Computed properties of Ti2ZrSe4Te2 (C2/m)

Ti2ZrSe4Te2 was built from Hf2ZrSe4Te2 (C2/m; itself made from HfSe2 by substitution) by replacing Hf by Ti.

Structure relaxed by r2SCAN+D3(BJ) in the program VASP. Also run on that structure: LDA (GPAW). Relaxed separately: PBE+D3(BJ) (VASP).

Computing times, on virtual CPUs of a shared server
Method | k-points | One run
r2SCAN+D3(BJ) (VASP) | 9×9×4 | not given
r2SCAN+D3(BJ) (GPAW) | 9×9×4 | 9.7 min on 8 CPUs
PBE+D3(BJ) (VASP) | 9×9×4 | not given
LDA (GPAW) | 9×9×4 | 10 min on 2 CPUs
r2SCAN (VASP) | 9×9×4 | not given
One run is the wall time to compute the 9-atom cell from scratch, at fixed geometry with those k-points, plus any analysis of its bands, orbitals and charges, which differs between methods.

The density of states is a broadened average over interpolated bands, and can be 20% or more from the value at the Fermi level itself.

The crystal is monoclinic (C2/m). Its primitive cell in POSCAR format:
Ti2ZrSe4Te2
1.0
0 -3.6891 0
-7.0716 1.8445 -0.0164
2.6903 0 -8.6212
Se Zr Te Ti
4 1 2 2
Direct
0.9746 0.9492 0.1981
0.0254 0.0508 0.8019
0.3053 0.6105 0.8531
0.6947 0.3895 0.1469
0.5 0 0
0.3654 0.7308 0.4644
0.6346 0.2692 0.5356
0.163 0.326 0.3217
0.837 0.674 0.6783

Formation energy (eV/atom): r2SCAN+D3(BJ) gives −1.223, PBE+D3(BJ) gives −1.040
Volume per atom (Å³): r2SCAN+D3(BJ) gives 25.01, PBE+D3(BJ) gives 23.36
Density of states within 0.4 eV of E_F (states/eV per atom): r2SCAN+D3(BJ) gives 0.27, PBE+D3(BJ) gives 0.38, LDA gives 0.38

It has no band gap in r2SCAN+D3(BJ).